Relaxed structures: MgCu2SiSe4

In MgCu2SiSe4, one Cu atom in 8 was replaced by Mn, Pd or Hg. All runs used one cell of 32 atoms, in which the atoms and the lattice relaxed.

Mn substituting for Cu in MgCu2SiSe4 (Pmn21), 1 in 8, spin-polarized, relaxed in r2SCAN:
32
Lattice="0.0072 -6.8147 6.5616 0.0068 6.8224 6.5696 -7.9692 0.0041 6.557" pbc="T T T"
Mg -0.037 -2.382 3.326
Cu -1.982 1.178 3.288
Se -2.086 -1.075 4.191
Si 0.004 -4.653 6.629
Cu -6.004 -1.2 6.566
Cu -1.959 -1.153 6.579
Si -0.017 2.243 6.619
Mg -3.98 2.342 6.576
Se -0.018 4.434 7.295
Se -1.835 -5.762 7.442
Se -0.074 -2.462 7.367
Se -6.111 1.087 7.436
Se -1.839 1.113 7.454
Se -3.973 -2.059 7.563
Cu -5.942 1.236 9.841
Si -3.956 -2.213 9.868
Cu -2.004 1.229 9.861
Si -3.95 4.614 9.919
Se -3.952 -4.414 10.547
Se -5.85 -1.1 10.615
Se -3.974 2.388 10.627
Se -2.128 -1.073 10.683
Se -5.831 5.74 10.735
Se -7.956 2.08 10.877
Se 0.011 2.075 10.895
Mn -6.014 -1.171 13.115
Cu -1.985 -1.193 13.078
Mg -3.929 2.381 13.199
Se -6.115 1.197 14.049
Se -3.977 -2.106 14.067
Mg -7.944 -2.343 16.534
Cu -5.936 1.203 16.47

Mn substituting for Cu in MgCu2SiSe4 (Pmn21), 1 in 8, spin-polarized, relaxed in PBEsol:
32
Lattice="0.0028 -6.7506 6.4941 0.0015 6.7583 6.5021 -7.9526 0.0046 6.4955" pbc="T T T"
Mg -0.015 -2.361 3.311
Cu -1.994 1.193 3.252
Se -2.103 -1.051 4.123
Cu -5.991 -1.202 6.492
Cu -1.975 -1.16 6.488
Mg -3.981 2.316 6.548
Si -0.006 -4.604 6.563
Si -0.017 2.211 6.551
Se -0.014 4.413 7.213
Se -0.068 -2.383 7.252
Se -1.852 -5.722 7.374
Se -6.106 1.044 7.377
Se -1.842 1.07 7.378
Se -3.971 -2.009 7.472
Si -3.952 -2.177 9.783
Cu -5.941 1.201 9.751
Cu -2 1.215 9.752
Si -3.954 4.571 9.812
Se -3.95 -4.385 10.451
Se -3.972 2.35 10.472
Se -5.832 -1.072 10.581
Se -2.121 -1.041 10.603
Se -5.812 5.706 10.621
Se -7.945 2.032 10.742
Mn -6.022 -1.161 13.032
Cu -1.977 -1.192 12.971
Mg -3.935 2.365 13.055
Se -6.094 1.152 13.906
Se -3.973 -2.044 13.956
Cu -5.923 1.214 16.29
Mg -7.938 -2.319 16.351
Se -7.945 2.022 17.25

Mn substituting for Cu in MgCu2SiSe4 (Pmn21), 1 in 8, spin-polarized, relaxed in HSE06:
32
Lattice="0.02 -6.8618 6.6257 0.0234 6.8648 6.6289 -7.9689 -0.0005 6.6007" pbc="T T T"
Cu -1.958 1.158 3.322
Mg -0.065 -2.417 3.355
Se -2.059 -1.09 4.282
Cu -6.007 -1.212 6.638
Mg -3.977 2.379 6.575
Cu -1.923 -1.149 6.691
Si -0.015 2.261 6.689
Se -0.018 4.433 7.375
Se -1.8 -5.804 7.503
Se -0.04 -2.518 7.469
Se -6.104 1.12 7.477
Se -1.839 1.161 7.523
Se -3.961 -2.098 7.655
Si -3.934 -2.243 9.943
Cu -5.911 1.293 9.916
Cu -2 1.264 9.97
Si -3.904 4.641 10.007
Se -3.94 -4.433 10.604
Se -5.84 -1.12 10.612
Se -2.11 -1.101 10.726
Se -3.959 2.425 10.791
Se -5.805 5.751 10.84
Se -7.947 2.101 11.004
Mn -6.005 -1.19 13.138
Cu -1.974 -1.215 13.149
Si -7.946 -4.686 13.301
Mg -3.902 2.382 13.351
Se -3.986 -2.133 14.102
Se -6.13 1.191 14.153
Cu -5.922 1.171 16.616
Mg -7.893 -2.381 16.697
Se -7.93 2.102 17.637

Pd substituting for Cu in MgCu2SiSe4 (Pmn21), 1 in 8, spin-polarized, relaxed in r2SCAN:
32
Lattice="-0.0586 -6.8737 6.5716 -0.036 6.8114 6.5062 -7.9571 -0.0448 6.598" pbc="T T T"
Cu -2.012 1.182 3.271
Se -2.111 -1.093 4.153
Si -0.092 -4.7 6.644
Cu -6.011 -1.268 6.596
Cu -1.935 -1.23 6.56
Mg -4.053 2.381 6.586
Se -0.054 4.394 7.281
Se -1.926 -5.834 7.441
Se -6.125 1.039 7.433
Se -1.914 1.078 7.393
Se -0.161 -2.559 7.477
Se -3.962 -2.134 7.537
Si -3.973 -2.257 9.836
Cu -5.957 1.237 9.819
Cu -2.056 1.167 9.793
Si -3.998 4.588 9.884
Mg -7.924 -2.418 9.996
Se -4.013 -4.437 10.565
Se -5.777 -1.066 10.571
Se -3.998 2.4 10.577
Se -2.178 -1.108 10.698
Se -5.816 5.744 10.703
Se -0.082 2.056 10.846
Se -7.973 2 10.912
Pd -6.242 -1.541 12.95
Cu -2.08 -1.308 13.104
Si -8 2.14 13.217
Mg -4.096 2.269 13.172
Se -6.202 1.009 14.007
Se -4.083 -2.142 14.149
Cu -6.037 1.167 16.394
Mg -7.998 -2.473 16.654

Pd substituting for Cu in MgCu2SiSe4 (Pmn21), 1 in 8, spin-polarized, relaxed in PBEsol:
32
Lattice="-0.0701 -6.8201 6.53 -0.03 6.7346 6.4403 -7.9364 -0.0666 6.5472" pbc="T T T"
Cu -2.009 1.173 3.233
Se -2.098 -1.062 4.132
Cu -1.951 -1.218 6.505
Mg -4.078 2.385 6.52
Si -0.107 -4.665 6.596
Cu -6.007 -1.287 6.554
Si -0.055 2.142 6.573
Se -1.944 1.052 7.337
Se -1.933 -5.819 7.395
Se -0.176 -2.512 7.401
Se -6.107 0.993 7.386
Se -3.955 -2.114 7.452
Cu -2.058 1.129 9.711
Cu -5.943 1.235 9.741
Si -3.954 -2.258 9.755
Si -3.968 4.526 9.794
Mg -7.875 -2.416 10.001
Se -4.021 -4.449 10.461
Se -5.738 -1.037 10.5
Se -3.979 2.331 10.483
Se -2.159 -1.109 10.626
Se -5.786 5.683 10.627
Se -0.084 1.973 10.728
Se -7.961 1.917 10.81
Pd -6.237 -1.572 12.811
Cu -2.054 -1.347 13.001
Mg -4.114 2.192 13.078
Se -7.971 4.286 13.793
Se -6.21 0.881 13.882
Se -4.08 -2.083 14.02
Cu -6.025 1.106 16.239
Mg -7.96 -2.498 16.531

Pd substituting for Cu in MgCu2SiSe4 (Pmn21), 1 in 8, spin-polarized, relaxed in HSE06:
32
Lattice="-0.0539 -6.9271 6.5931 -0.0553 6.8628 6.5256 -7.9979 -0.032 6.6273" pbc="T T T"
Cu -2.037 1.206 3.279
Se -2.132 -1.114 4.139
Cu -6.039 -1.279 6.63
Cu -1.952 -1.243 6.573
Si -0.056 2.205 6.638
Mg -4.063 2.388 6.622
Si -0.083 -4.735 6.671
Se -0.077 4.399 7.303
Se -1.924 -5.856 7.443
Se -6.166 1.065 7.45
Se -1.915 1.093 7.402
Se -0.149 -2.605 7.514
Se -3.982 -2.159 7.591
Cu -2.078 1.19 9.829
Si -3.991 -2.27 9.878
Cu -5.997 1.267 9.862
Si -4.044 4.628 9.913
Mg -7.972 -2.427 10.023
Se -4.035 -4.435 10.617
Se -5.796 -1.081 10.607
Se -4.029 2.456 10.621
Se -2.195 -1.128 10.718
Se -5.854 5.779 10.728
Se -0.092 2.097 10.902
Se -8.025 2.039 10.971
Pd -6.287 -1.544 13.002
Cu -2.112 -1.315 13.147
Mg -4.128 2.308 13.221
Se -6.251 1.045 14.038
Se -4.13 -2.185 14.204
Cu -6.087 1.185 16.454
Mg -8.048 -2.49 16.73

Hg substituting for Cu in MgCu2SiSe4 (Pmn21), 1 in 8, relaxed in r2SCAN:
32
Lattice="-0.0494 -6.9425 6.5677 -0.0635 6.934 6.5595 -7.9678 0.0043 6.6332" pbc="T T T"
Cu -1.958 1.164 3.281
Se -2.08 -1.136 4.118
Cu -1.818 -1.182 6.53
Cu -5.996 -1.262 6.621
Si -0.086 -4.871 6.702
Mg -4.002 2.464 6.664
Se -0.125 4.514 7.248
Se -1.929 -6.029 7.434
Se -3.91 -2.088 7.5
Se -6.087 1.044 7.47
Se -1.867 1.132 7.454
Se -0.384 -2.861 7.697
Si -3.897 -2.268 9.806
Mg -7.941 -2.435 9.939
Cu -5.925 1.228 9.871
Cu -2.026 1.231 9.859
Si -4.018 4.69 9.885
Se -5.765 -1.138 10.502
Se -3.897 -4.441 10.612
Se -3.993 2.488 10.597
Se -2.156 -1.075 10.721
Se -5.803 5.879 10.774
Se -7.928 2.07 10.992
Hg -7.096 -0.858 12.878
Cu -2.25 -1.354 13.122
Mg -3.954 2.434 13.188
Si -8 2.31 13.291
Se -4.262 -2.113 14.179
Se -6.118 1.398 14.227
Cu -5.991 1.292 16.629
Mg -7.975 -2.432 16.838
Se -8.035 2.144 17.582

Hg substituting for Cu in MgCu2SiSe4 (Pmn21), 1 in 8, relaxed in PBEsol:
32
Lattice="-0.04 -6.8706 6.5202 -0.071 6.8559 6.5051 -7.9397 0.0107 6.5808" pbc="T T T"
Cu -1.937 1.16 3.238
Se -2.046 -1.102 4.084
Cu -1.844 -1.172 6.462
Cu -6.009 -1.24 6.57
Mg -3.97 2.459 6.607
Si -0.076 -4.819 6.657
Se -0.15 4.474 7.159
Se -1.91 -6.002 7.382
Se -3.925 -2.025 7.416
Se -6.054 1.032 7.422
Se -1.864 1.088 7.401
Se -0.471 -2.822 7.674
Si -3.872 -2.237 9.725
Mg -7.886 -2.401 9.849
Cu -5.896 1.206 9.795
Cu -2.012 1.23 9.778
Si -4 4.648 9.803
Se -3.855 -4.419 10.513
Se -5.735 -1.107 10.477
Se -3.971 2.436 10.494
Se -2.136 -1.036 10.646
Se -5.767 5.858 10.706
Se -7.888 2.012 10.873
Hg -7.083 -0.891 12.823
Cu -2.267 -1.376 13.01
Mg -3.919 2.41 13.086
Si -7.966 2.261 13.175
Se -4.292 -2.042 14.048
Se -6.084 1.353 14.122
Cu -5.959 1.302 16.498
Mg -7.921 -2.393 16.763
Se -7.998 2.103 17.425

Hg substituting for Cu in MgCu2SiSe4 (Pmn21), 1 in 8, relaxed in HSE06:
32
Lattice="-0.0476 -6.9806 6.5882 -0.0618 6.9833 6.5918 -7.9999 0.01 6.6574" pbc="T T T"
Cu -1.977 1.193 3.291
Se -2.097 -1.151 4.116
Cu -1.851 -1.18 6.538
Si -0.079 -4.88 6.716
Cu -6.019 -1.271 6.657
Mg -4.011 2.488 6.702
Se -0.123 4.519 7.295
Se -1.923 -6.028 7.438
Se -6.12 1.078 7.482
Se -1.86 1.155 7.466
Se -3.924 -2.111 7.56
Se -0.35 -2.852 7.683
Si -3.924 -2.28 9.855
Cu -2.037 1.246 9.901
Cu -5.951 1.257 9.911
Si -4.031 4.723 9.939
Mg -7.987 -2.455 9.979
Se -5.802 -1.152 10.535
Se -3.926 -4.435 10.665
Se -2.173 -1.101 10.746
Se -4.008 2.537 10.655
Se -5.826 5.889 10.809
Se -7.967 2.106 11.055
Hg -7.035 -0.864 12.953
Cu -2.246 -1.348 13.178
Mg -3.964 2.478 13.25
Si -8.037 2.337 13.342
Se -4.262 -2.134 14.258
Se -6.151 1.424 14.26
Cu -6.017 1.298 16.7
Mg -8.015 -2.449 16.873
Se -8.067 2.18 17.665
